Monoclinic InScAl2O6 from first principles

InScAl2O6 was modelled from LuScAl2O6 (P21/c; itself made from LaLuO3 by substitution) by replacing Lu by In.

Structure relaxed by PBEsol in a DFT program. Also run on that structure: the hybrid PBE0+D3(BJ). Relaxed separately: the machine-learned potential SevenNet-0+D3(BJ).

Computing times, on virtual CPUs of a shared Intel Xeon (Granite Rapids) server
Method | k-points | One run
PBEsol | 5×4×3 | 98 s on 1 CPU
r2SCAN+D3(BJ) | 5×4×3 | 2.3 min on 2 CPUs
PBE0+D3(BJ) | 3×2×2 | 1.8 min on 2 CPUs
SevenNet-0+D3(BJ) | n/a | 1.5 s on 1 CPU
One run is the wall time to compute the 20-atom cell from scratch, at fixed geometry with those k-points, plus any analysis of its bands, orbitals and charges, which differs between methods.

Method | Band gap (eV) | Formation energy (eV/atom) | Volume per atom (Å³) | Bulk modulus (GPa)
PBEsol | 2.56 | −2.656 | 10.80 | n/a
PBE0+D3(BJ) | 4.99 | n/a | n/a | n/a
SevenNet-0+D3(BJ) | n/a | −2.719 | 10.96 | 148

In PBEsol the gap is direct; the valence edge is mainly O p.

At 0 K, PBEsol finds it unstable, with imaginary vibration at the zone centre (down to 92i cm⁻¹).

The crystal is monoclinic (P21/c). Its primitive cell in POSCAR format:
InScAl2O6
1.0
5.1276 0 -0.0235
0 5.1185 0
-5.1564 0 8.2522
O Al Sc In
12 4 2 2
Direct
0.5706 0.6502 0.9186
0.7633 0.1604 0.9059
0.4294 0.3498 0.0814
0.2367 0.6604 0.5941
0.5706 0.8498 0.4186
0.4294 0.1502 0.5814
0.9096 0.6663 0.7584
0.2367 0.8396 0.0941
0.7633 0.3396 0.4059
0.9096 0.8337 0.2584
0.0904 0.1663 0.7416
0.0904 0.3337 0.2416
0.2302 0.9946 0.2546
0.2302 0.5054 0.7546
0.7698 0.0054 0.7454
0.7698 0.4946 0.2454
0 0 0.5
0 0.5 0
0.5 0 0
0.5 0.5 0.5